Relaxed structures: SiO2

In SiO2, one Si atom in 16 (site 2 of 2) was replaced by Mg or Au. All runs used one cell of 48 atoms, in which the atoms and the lattice relaxed.

Mg substituting for Si (site 2 of 2) in SiO2 (P212121), 1 in 16, spin-polarized, relaxed in r2SCAN:
48
Lattice="-6.9834 -0.0037 -7.2796 6.9858 0.0004 -7.2819 6.9825 -7.0748 -0.0025" pbc="T T T"
Si 5.24 -5.31 -13.01
Si 1.748 -1.772 -12.431
O 6.457 -5.835 -12.099
O 4.028 -4.778 -12.096
O 2.152 -3.027 -11.5
O 1.339 -0.521 -11.495
Si 7.108 -6.709 -10.912
Si 3.37 -3.907 -10.911
O 4.494 -2.963 -10.253
O -1.008 -0.571 -10.254
O 7.679 -5.718 -9.781
O 2.802 -4.901 -9.78
Si -1.73 -1.797 -9.515
Si 5.222 -1.738 -9.517
O -0.656 -2.87 -8.956
O 4.153 -0.662 -8.954
Si 1.752 -5.459 -8.697
Si 8.724 -5.157 -8.695
O 6.136 -2.28 -8.311
O -2.643 -1.258 -8.307
O 2.474 -6.554 -7.773
O 7.997 -4.063 -7.773
O 9.265 -6.339 -7.741
O 1.211 -4.276 -7.745
Si -0.08 -3.335 -7.517
Si 3.572 -0.208 -7.513
Si 6.82 -3.157 -7.153
Si -3.328 -0.381 -7.15
O 11.703 -6.507 -6.68
O -1.231 -4.117 -6.689
O 0.354 -2.043 -6.658
O 3.133 -1.506 -6.665
O 4.776 -6.53 -6.456
O 5.697 -4.079 -6.454
O 7.458 -2.155 -6.061
O -3.962 -1.381 -6.055
Si 5.239 -5.306 -5.524
Mg 1.747 -1.774 -5.388
O 6.477 -5.745 -4.579
O 4.008 -4.872 -4.567
O 1.979 -3.255 -4.212
O 1.517 -0.295 -4.21
Si 7.133 -6.819 -3.562
Si 3.347 -3.798 -3.556
O 4.351 -2.554 -3.333
O -0.861 -0.982 -3.336
O 7.442 -6.108 -2.142
O 3.034 -4.505 -2.134

Au substituting for Si (site 2 of 2) in SiO2 (P212121), 1 in 16, spin-polarized, relaxed in r2SCAN:
48
Lattice="-7.2453 0.0009 -6.5509 7.2454 -0.0007 -6.551 7.2462 -7.2429 -0.0001" pbc="T T T"
Si 5.434 -5.432 -11.679
Si 1.812 -1.81 -11.474
O 6.746 -5.782 -10.797
O 4.123 -5.083 -10.797
O 2.282 -3.094 -10.615
O 1.341 -0.526 -10.614
Si 7.312 -7.041 -9.941
Si 3.557 -3.823 -9.942
O 4.74 -2.734 -9.778
O -1.117 -0.889 -9.778
Si 5.543 -1.968 -8.607
Si -1.919 -1.655 -8.607
O 7.81 -6.463 -8.524
O 3.058 -4.401 -8.525
O 6.452 -3.07 -7.859
O -2.827 -0.552 -7.858
Si 8.902 -5.546 -7.77
Si 1.968 -5.318 -7.77
O -0.781 -2.273 -7.621
O 4.404 -1.35 -7.62
O 10.043 -6.519 -7.165
O 0.826 -4.347 -7.164
O 2.747 -6.116 -6.605
O 8.124 -4.748 -6.604
Si -0.305 -3.371 -6.537
Si 3.928 -0.251 -6.537
Si 7.039 -3.561 -6.442
Si -3.414 -0.06 -6.442
O 12.488 -6.677 -6.128
O -1.62 -4.187 -6.128
O 7.774 -2.281 -5.784
O -4.15 -1.338 -5.782
O 5.087 -6.743 -5.576
O 5.785 -4.119 -5.575
O 0.152 -2.773 -5.078
O 3.471 -0.851 -5.078
Au 1.811 -1.81 -4.91
Si 5.435 -5.431 -4.693
O 2.773 -3.47 -4.743
O 0.85 -0.15 -4.742
O 6.679 -5.624 -3.692
O 4.19 -5.24 -3.693
Si 7.496 -6.938 -3.283
Si 3.373 -3.926 -3.285
O 4.347 -2.795 -2.654
O -0.724 -0.827 -2.655
O 8.594 -6.462 -2.2
O 2.275 -4.403 -2.201

Au substituting for Si (site 2 of 2) in SiO2 (P212121), 1 in 16, spin-polarized, relaxed in PBEsol:
48
Lattice="-7.2848 0.0007 -6.6156 7.2838 -0.0009 -6.6145 7.2852 -7.2804 0.0003" pbc="T T T"
Si 5.463 -5.461 -11.767
Si 1.82 -1.822 -11.592
O 6.778 -5.826 -10.883
O 4.15 -5.1 -10.88
O 2.294 -3.113 -10.731
O 1.349 -0.532 -10.728
Si 7.361 -7.087 -10.032
Si 3.566 -3.836 -10.032
O 4.743 -2.735 -9.839
O -1.101 -0.908 -9.839
Si 5.548 -1.961 -8.665
Si -1.906 -1.678 -8.662
O 7.884 -6.495 -8.622
O 3.04 -4.425 -8.621
Si 8.966 -5.552 -7.873
Si 1.958 -5.368 -7.874
O 6.473 -3.063 -7.923
O -2.832 -0.575 -7.924
O -0.768 -2.3 -7.668
O 4.41 -1.336 -7.673
O 10.111 -6.513 -7.24
O 0.812 -4.408 -7.241
O 2.75 -6.164 -6.706
O 8.173 -4.757 -6.705
Si -0.29 -3.411 -6.584
Si 3.933 -0.227 -6.587
Si 7.079 -3.574 -6.514
Si -3.441 -0.067 -6.515
O 12.548 -6.708 -6.161
O -1.621 -4.207 -6.154
O 7.814 -2.295 -5.838
O -4.176 -1.347 -5.843
O 5.097 -6.775 -5.641
O 5.825 -4.147 -5.643
O 0.192 -2.828 -5.119
O 3.457 -0.814 -5.122
Au 1.824 -1.82 -4.958
Si 5.462 -5.461 -4.758
O 2.832 -3.452 -4.794
O 0.814 -0.188 -4.797
O 6.713 -5.664 -3.754
O 4.216 -5.257 -3.749
Si 7.515 -6.993 -3.33
Si 3.414 -3.927 -3.327
O 4.404 -2.819 -2.668
O -0.761 -0.822 -2.674
O 8.625 -6.514 -2.247
O 2.301 -4.405 -2.245
